Relaxed structures: La2BiO2

Biaxial strain was applied to La2BiO2 in the (001) plane. Positive strain is tensile. The atoms and the rest of the lattice relaxed, so that the only stress is the imposed one.

La2BiO2 (I4/mmm), -1.6% biaxial strain in the (001) plane, relaxed in r2SCAN:
{"group": "I4/mmm", "cell": {"a": 4.013, "c": 14.422}, "sites": [["Bi", "2a", 0, 0, 0], ["La", "4e", 0, 0, 0.3363], ["O", "4d", 0, 0.5, 0.25]]}

La2BiO2 (I4/mmm), -1.6% biaxial strain in the (001) plane, relaxed in PBEsol:
{"group": "I4/mmm", "cell": {"a": 3.968, "c": 14.257}, "sites": [["Bi", "2a", 0, 0, 0], ["La", "4e", 0, 0, 0.3369], ["O", "4d", 0, 0.5, 0.25]]}

La2BiO2 (I4/mmm), -1.6% biaxial strain in the (001) plane, relaxed in HSE06:
{"group": "I4/mmm", "cell": {"a": 4.0, "c": 14.444}, "sites": [["Bi", "2a", 0, 0, 0], ["La", "4e", 0, 0, 0.3357], ["O", "4d", 0, 0.5, 0.25]]}

La2BiO2 (I4/mmm), -0.8% biaxial strain in the (001) plane, relaxed in r2SCAN:
{"group": "I4/mmm", "cell": {"a": 4.045, "c": 14.334}, "sites": [["Bi", "2a", 0, 0, 0], ["La", "4e", 0, 0, 0.3358], ["O", "4d", 0, 0.5, 0.25]]}

La2BiO2 (I4/mmm), -0.8% biaxial strain in the (001) plane, relaxed in PBEsol:
{"group": "I4/mmm", "cell": {"a": 4.0, "c": 14.163}, "sites": [["Bi", "2a", 0, 0, 0], ["La", "4e", 0, 0, 0.3365], ["O", "4d", 0, 0.5, 0.25]]}

La2BiO2 (I4/mmm), -0.8% biaxial strain in the (001) plane, relaxed in HSE06:
{"group": "I4/mmm", "cell": {"a": 4.032, "c": 14.36}, "sites": [["Bi", "2a", 0, 0, 0], ["La", "4e", 0, 0, 0.3352], ["O", "4d", 0, 0.5, 0.25]]}

La2BiO2 (I4/mmm), +0.8% biaxial strain in the (001) plane, relaxed in r2SCAN:
{"group": "I4/mmm", "cell": {"a": 4.111, "c": 14.158}, "sites": [["Bi", "2a", 0, 0, 0], ["La", "4e", 0, 0, 0.3347], ["O", "4d", 0, 0.5, 0.25]]}

La2BiO2 (I4/mmm), +0.8% biaxial strain in the (001) plane, relaxed in PBEsol:
{"group": "I4/mmm", "cell": {"a": 4.065, "c": 13.976}, "sites": [["Bi", "2a", 0, 0, 0], ["La", "4e", 0, 0, 0.3354], ["O", "4d", 0, 0.5, 0.25]]}

La2BiO2 (I4/mmm), +0.8% biaxial strain in the (001) plane, relaxed in HSE06:
{"group": "I4/mmm", "cell": {"a": 4.097, "c": 14.193}, "sites": [["Bi", "2a", 0, 0, 0], ["La", "4e", 0, 0, 0.3341], ["O", "4d", 0, 0.5, 0.25]]}

La2BiO2 (I4/mmm), +1.6% biaxial strain in the (001) plane, relaxed in r2SCAN:
{"group": "I4/mmm", "cell": {"a": 4.143, "c": 14.069}, "sites": [["Bi", "2a", 0, 0, 0], ["La", "4e", 0, 0, 0.3341], ["O", "4d", 0, 0.5, 0.25]]}

La2BiO2 (I4/mmm), +1.6% biaxial strain in the (001) plane, relaxed in PBEsol:
{"group": "I4/mmm", "cell": {"a": 4.097, "c": 13.881}, "sites": [["Bi", "2a", 0, 0, 0], ["La", "4e", 0, 0, 0.3348], ["O", "4d", 0, 0.5, 0.25]]}

La2BiO2 (I4/mmm), +1.6% biaxial strain in the (001) plane, relaxed in HSE06:
{"group": "I4/mmm", "cell": {"a": 4.13, "c": 14.109}, "sites": [["Bi", "2a", 0, 0, 0], ["La", "4e", 0, 0, 0.3335], ["O", "4d", 0, 0.5, 0.25]]}

La2BiO2 (I4/mmm), +1.6% biaxial strain in the (001) plane, other dimensions held, relaxed in r2SCAN:
{"group": "I4/mmm", "cell": {"a": 4.143, "c": 14.246}, "sites": [["Bi", "2a", 0, 0, 0], ["La", "4e", 0, 0, 0.3336], ["O", "4d", 0, 0.5, 0.25]]}

La2BiO2 (I4/mmm), +1.6% biaxial strain in the (001) plane, other dimensions held, relaxed in PBEsol:
{"group": "I4/mmm", "cell": {"a": 4.097, "c": 14.069}, "sites": [["Bi", "2a", 0, 0, 0], ["La", "4e", 0, 0, 0.3342], ["O", "4d", 0, 0.5, 0.25]]}

La2BiO2 (I4/mmm), +1.6% biaxial strain in the (001) plane, other dimensions held, relaxed in HSE06:
{"group": "I4/mmm", "cell": {"a": 4.13, "c": 14.276}, "sites": [["Bi", "2a", 0, 0, 0], ["La", "4e", 0, 0, 0.333], ["O", "4d", 0, 0.5, 0.25]]}
